Relaxed structures: Ti5Hf2C2N5

One point defect at a time was put into Ti5Hf2C2N5: N vacancy (next to 3 Hf and 3 Ti); N vacancy (next to 6 Ti). The perfect cell has 28 atoms. Its lattice was held, and the atoms relaxed.

A neutral N vacancy (next to 3 Hf and 3 Ti) in Ti5Hf2C2N5 (P-1), 28-atom cell, relaxed in r2SCAN:
27
Lattice="-0.0007 -6.1877 0.0004 6.7093 -1.5462 0.0108 -2.8135 3.0931 6.9893" pbc="T T T"
N 0.003 -4.647 0.012
Hf 4.671 -6.183 0.48
Hf 4.615 -3.096 0.515
N 2.441 -3.092 1.071
Ti 0.345 -3.094 1.596
Ti 0.267 -0.006 1.61
C 4.952 -4.647 2.046
C 4.951 -1.541 2.046
Ti 2.866 -4.566 2.621
Ti 2.877 -1.627 2.616
N 0.736 -4.655 2.978
N 0.743 -1.534 2.982
Ti 5.296 -6.181 3.497
Ti -1.387 -1.555 3.485
N 3.166 -3.096 4.004
N 3.164 0.003 3.987
Ti 1.017 -3.094 4.441
Ti 1.06 0 4.432
C -1.061 -3.096 4.95
C -1.054 0.004 4.971
Ti 3.562 -4.645 5.4
Ti 3.53 -1.541 5.423
N 1.447 -1.538 5.914
N 1.452 1.539 5.915
Hf -0.735 -1.523 6.467
Hf -0.737 1.528 6.464
N -2.813 1.552 6.987

A neutral N vacancy (next to 3 Hf and 3 Ti) in Ti5Hf2C2N5 (P-1), 28-atom cell, relaxed in PBEsol:
27
Lattice="-0.0009 -6.1422 0.0003 6.6675 -1.5345 0.0082 -2.7985 3.0703 6.9419" pbc="T T T"
N 0.003 -4.614 0.012
Hf 4.638 -6.138 0.474
Hf 4.58 -3.074 0.507
N 2.423 -3.069 1.072
Ti 0.348 -3.071 1.574
Ti 0.264 -0.007 1.592
C 4.918 -4.613 2.037
C 4.919 -1.53 2.037
Ti 2.842 -4.53 2.604
Ti 2.851 -1.616 2.599
N 0.725 -4.62 2.957
N 0.731 -1.523 2.959
Ti 5.259 -6.136 3.471
Ti -1.38 -1.543 3.462
N 3.149 -3.073 3.976
N 3.148 0.003 3.958
Ti 1.018 -3.071 4.411
Ti 1.062 0.001 4.398
C -1.054 -3.074 4.909
C -1.049 0.004 4.931
Ti 3.536 -4.609 5.375
Ti 3.503 -1.529 5.393
N 1.437 -1.528 5.864
N 1.442 1.53 5.865
Hf -0.727 -1.512 6.423
Hf -0.729 1.516 6.419
N -2.797 1.542 6.94

A neutral N vacancy (next to 6 Ti) in Ti5Hf2C2N5 (P-1), 28-atom cell, relaxed in r2SCAN:
27
Lattice="-0.0007 -6.1877 0.0004 6.7093 -1.5462 0.0108 -2.8135 3.0931 6.9893" pbc="T T T"
N -0.002 -4.645 0.009
N 0.009 -1.54 0.017
Hf 4.637 -6.19 0.521
Hf 4.606 -3.088 0.519
N 2.436 -6.18 1.083
N 2.43 -3.1 1.082
Ti 0.333 -3.008 1.532
Ti 0.339 -0.075 1.525
C 4.96 -4.644 2.059
C 4.963 -1.541 2.054
Ti 2.921 -4.627 2.546
Ti 2.848 -1.554 2.559
N 0.732 -1.548 2.992
Ti -1.402 -1.543 3.493
Ti 5.186 -0.006 3.53
N 3.165 -3.102 4.002
N 3.171 0.007 3.997
Ti 1.06 -3.025 4.493
Ti 1.077 -0.078 4.483
C -1.055 -3.096 4.948
C -1.046 0 4.946
Ti 3.548 -4.63 5.418
Ti 3.56 -1.563 5.421
N 1.446 -1.553 5.914
N 1.45 1.552 5.908
Hf -0.752 -1.548 6.494
Hf -0.709 1.545 6.466

A neutral N vacancy (next to 6 Ti) in Ti5Hf2C2N5 (P-1), 28-atom cell, relaxed in PBEsol:
27
Lattice="-0.0009 -6.1422 0.0003 6.6675 -1.5345 0.0082 -2.7985 3.0703 6.9419" pbc="T T T"
N -0.003 -4.611 0.012
N 0.008 -1.529 0.015
Hf 4.599 -6.145 0.512
Hf 4.568 -3.065 0.508
N 2.415 -6.133 1.089
N 2.41 -3.079 1.088
Ti 0.327 -2.983 1.501
Ti 0.333 -0.079 1.494
C 4.931 -1.529 2.046
C 4.929 -4.611 2.051
Ti 2.902 -4.592 2.527
Ti 2.816 -1.543 2.539
N 0.719 -1.536 2.97
Ti -1.39 -1.531 3.469
Ti 5.15 -0.007 3.505
N 3.15 -3.079 3.974
N 3.154 0.008 3.969
Ti 1.061 -3.001 4.467
Ti 1.076 -0.079 4.457
C -1.046 -3.074 4.905
C -1.04 0 4.903
Ti 3.522 -4.598 5.393
Ti 3.537 -1.549 5.396
N 1.436 -1.542 5.863
N 1.441 1.541 5.852
Hf -0.699 1.534 6.425
Hf -0.743 -1.536 6.454
